Relaxed structures: CuNi5Te8

One point defect at a time was put into CuNi5Te8: Ni vacancy (4-fold site); N interstitial. The perfect cell has 28 atoms. Its lattice was held, and the atoms relaxed.

CuNi5Te8 (I-4m2), relaxed in r2SCAN:
{"group": "I-4m2", "cell": {"a": 7.588, "c": 10.731}, "sites": [["Cu", "2a", 0, 0, 0], ["Ni", "2d", 0, 0.5, 0.75], ["Ni", "8i", 0, 0.2496, 0.375], ["Te", "8i", 0, 0.2331, 0.6164], ["Te", "8i", 0, 0.2713, 0.1355]]}

CuNi5Te8 (I-4m2), relaxed in PBEsol:
{"group": "I-4m2", "cell": {"a": 7.506, "c": 10.615}, "sites": [["Cu", "2a", 0, 0, 0], ["Ni", "2d", 0, 0.5, 0.75], ["Ni", "8i", 0, 0.2494, 0.375], ["Te", "8i", 0, 0.2328, 0.6162], ["Te", "8i", 0, 0.2716, 0.1357]]}

CuNi5Te8 (I-4m2), relaxed in r2SCAN+rVV10:
{"group": "I-4m2", "cell": {"a": 7.55, "c": 10.677}, "sites": [["Cu", "2a", 0, 0, 0], ["Ni", "2d", 0, 0.5, 0.75], ["Ni", "8i", 0, 0.2495, 0.375], ["Te", "8i", 0, 0.2335, 0.6166], ["Te", "8i", 0, 0.2709, 0.1353]]}

A neutral Ni vacancy (4-fold site) in CuNi5Te8 (I-4m2), 28-atom cell, relaxed in r2SCAN:
{"group": "P-4m2", "cell": {"a": 7.588, "c": 10.731}, "sites": [["Cu", "2g", 0, 0.5, 0.2502], ["Ni", "1c", 0.5, 0.5, 0.5], ["Ni", "4j", 0, 0.2539, 0.6236], ["Ni", "4k", 0.2497, 0.5, 0.8716], ["Te", "4j", 0, 0.2278, 0.3846], ["Te", "4j", 0, 0.2737, 0.8623], ["Te", "4k", 0.2343, 0.5, 0.6312], ["Te", "4k", 0.2716, 0.5, 0.1138]]}

A neutral Ni vacancy (4-fold site) in CuNi5Te8 (I-4m2), 28-atom cell, relaxed in PBEsol:
{"group": "P-4m2", "cell": {"a": 7.506, "c": 10.615}, "sites": [["Cu", "2g", 0, 0.5, 0.25], ["Ni", "1c", 0.5, 0.5, 0.5], ["Ni", "4j", 0, 0.2531, 0.625], ["Ni", "4k", 0.2485, 0.5, 0.8726], ["Te", "4j", 0, 0.2277, 0.3853], ["Te", "4j", 0, 0.269, 0.8652], ["Te", "4k", 0.2333, 0.5, 0.6328], ["Te", "4k", 0.2721, 0.5, 0.1136]]}

A neutral Ni vacancy (4-fold site) in CuNi5Te8 (I-4m2), 28-atom cell, relaxed in r2SCAN+rVV10:
{"group": "P-4m2", "cell": {"a": 7.55, "c": 10.677}, "sites": [["Cu", "2g", 0, 0.5, 0.2502], ["Ni", "1c", 0.5, 0.5, 0.5], ["Ni", "4j", 0, 0.2533, 0.6244], ["Ni", "4k", 0.2488, 0.5, 0.8722], ["Te", "4j", 0, 0.2284, 0.3848], ["Te", "4j", 0, 0.2701, 0.8645], ["Te", "4k", 0.2342, 0.5, 0.6319], ["Te", "4k", 0.2714, 0.5, 0.1142]]}

A neutral N interstitial in CuNi5Te8 (I-4m2), 28-atom cell, relaxed in r2SCAN:
29
Lattice="0 -5.3657 -5.3657 0 -5.3657 5.3657 -10.7314 0 0" pbc="T T T"
Ni -6.755 -4.071 -4.071
Te -4.15 -4.148 -4.148
Te -9.345 -3.96 -3.96
Te -1.507 -6.822 -3.889
Ni -2.688 -2.734 -2.734
Te -1.507 -9.255 -1.456
Te -4.379 -6.884 -1.518
Te -6.862 -3.906 -1.512
Te -9.352 -1.505 -1.505
Ni -9.407 -4.057 -1.381
Ni -6.747 -1.38 -1.38
Te -9.365 -6.66 -1.294
Ni -1.122 -6.684 -1.319
Te -4.096 -1.284 -1.284
Te -1.287 -4.133 -1.249
N -2.77 -6.071 -0.705
Cu -0.086 -0.05 -0.05
Cu -5.551 -5.265 0.101
Te -1.287 -6.615 1.233
Te -9.494 -4.158 1.208
Te -6.657 -1.29 1.177
Ni -9.407 -6.747 1.309
Ni -1.348 -4.03 1.336
Ni -4.074 -1.368 1.308
Te -6.862 -6.878 1.459
Te -3.921 -3.909 1.457
Ni -8.026 -2.759 2.606
Ni -4.074 -4.058 3.998
Te -6.657 -4.188 4.076

A neutral N interstitial in CuNi5Te8 (I-4m2), 28-atom cell, relaxed in PBEsol:
29
Lattice="0 -5.3073 -5.3073 0 -5.3073 5.3073 -10.6146 0 0" pbc="T T T"
Te -4.119 -4.093 -4.094
Ni -6.694 -4.03 -4.03
Te -9.256 -3.922 -3.923
Te -1.488 -6.745 -3.847
Ni -2.67 -2.695 -2.695
Te -4.331 -6.795 -1.488
Te -6.793 -3.869 -1.502
Te -9.26 -1.506 -1.506
Te -1.488 -9.154 -1.438
Ni -9.316 -4.031 -1.373
Ni -6.68 -1.369 -1.369
Te -9.234 -6.597 -1.289
Ni -1.072 -6.638 -1.331
Te -4.06 -1.253 -1.253
Te -1.299 -4.095 -1.229
N -2.688 -5.971 -0.664
Cu -0.081 -0.063 -0.063
Cu -5.49 -5.195 0.112
Te -1.3 -6.536 1.212
Te -9.393 -4.122 1.185
Te -6.581 -1.274 1.16
Ni -9.316 -6.68 1.276
Ni -1.328 -3.982 1.325
Ni -4.025 -1.338 1.312
Te -6.793 -6.809 1.438
Te -3.876 -3.856 1.451
Ni -7.927 -2.745 2.563
Te -6.581 -4.147 4.034
Ni -4.025 -3.996 3.97

A neutral N interstitial in CuNi5Te8 (I-4m2), 28-atom cell, relaxed in r2SCAN+rVV10:
29
Lattice="0 -5.3385 -5.3385 0 -5.3385 5.3385 -10.6771 0 0" pbc="T T T"
Ni -6.722 -4.052 -4.052
Te -4.128 -4.123 -4.123
Te -1.497 -6.782 -3.869
Te -9.302 -3.943 -3.943
Ni -2.674 -2.719 -2.719
Te -4.363 -6.85 -1.511
Te -6.824 -3.891 -1.504
Te -9.307 -1.497 -1.497
Te -1.497 -9.207 -1.444
Ni -9.36 -4.038 -1.375
Ni -6.713 -1.375 -1.375
Ni -1.113 -6.652 -1.313
Te -9.313 -6.629 -1.29
Te -4.075 -1.278 -1.278
Te -1.284 -4.11 -1.243
N -2.758 -6.03 -0.692
Cu -0.085 -0.052 -0.052
Cu -5.521 -5.237 0.102
Te -1.284 -6.582 1.229
Te -9.445 -4.136 1.202
Te -6.626 -1.286 1.171
Ni -9.36 -6.714 1.3
Ni -1.339 -4.008 1.331
Ni -4.052 -1.359 1.302
Te -6.824 -6.843 1.448
Te -3.901 -3.892 1.447
Ni -7.984 -2.747 2.591
Ni -4.052 -4.036 3.979
Te -6.626 -4.167 4.053
